Computed properties of RhNi2Cu (Cmmm)

RhNi2Cu was built from CoNi2Cu (Cmmm; itself made from Cu by substitution) by replacing Co by Rh.

Method
The geometry is from LDA (VASP, 500 eV cutoff) under symmetry constraints. Single-point runs followed with rSCAN (VASP). Values from the machine-learned potential MACE-MPA-0 follow a separate relaxation.

Computing times, on virtual CPUs of a shared server
Method | k-points | One run
LDA (VASP) | 9×9×15 | 3 min on 2 CPUs
rSCAN (VASP) | 9×9×15 | 5.6 min on 8 CPUs
MACE-MPA-0 | n/a | under 1 s on 1 CPU
One run is the wall time to compute the 4-atom cell from scratch, at fixed geometry with those k-points, plus any analysis of its bands, orbitals and charges, which differs between methods.

The density of states is a broadened average over interpolated bands, and can be 20% or more from the value at the Fermi level itself. The Fermi velocity is from interpolated bands, which at times puts it 10 to 20% too low. The spins were started parallel, and another order may lie lower.

Properties
Formation energy (eV/atom): LDA gives 0.048, MACE-MPA-0 gives 0.041
Spin moment per atom (μB): LDA gives 0.08, rSCAN gives 0.37
Volume per atom (Å³): LDA gives 11.18, MACE-MPA-0 gives 12.18
Bulk modulus (GPa): MACE-MPA-0 gives 196
Density of states at E_F (states/eV per atom): LDA gives 1.53, rSCAN gives 1.06
Mean Fermi velocity (10⁵ m/s): LDA gives 2.4, rSCAN gives 3.0

It has no band gap in LDA, and the states at the Fermi level are mainly Ni d and Rh d. In Quantum ESPRESSO, LDA gives a spin moment per atom of 0.15 μB. With 13×13×20 k-points in place of 9×9×15, LDA gives a spin moment per atom of 0.03 μB.

Stability
At 0 K, MACE-MPA-0 finds no imaginary vibration in a supercell of 64 atoms. In LDA it is unstable against its elements.

Structure
The crystal is orthorhombic (Cmmm). Its primitive cell in JSON:
{"lattice_angstrom": [[2.5085, -3.5166, 0.0], [2.5085, 3.5166, 0.0], [0.0, 0.0, 2.5345]], "species": ["Rh", "Ni", "Ni", "Cu"], "fractional": [[0.5, 0.5, 0.5], [0.0, 0.5, 0.0], [0.5, 0.0, 0.0], [0.0, 0.0, 0.5]]}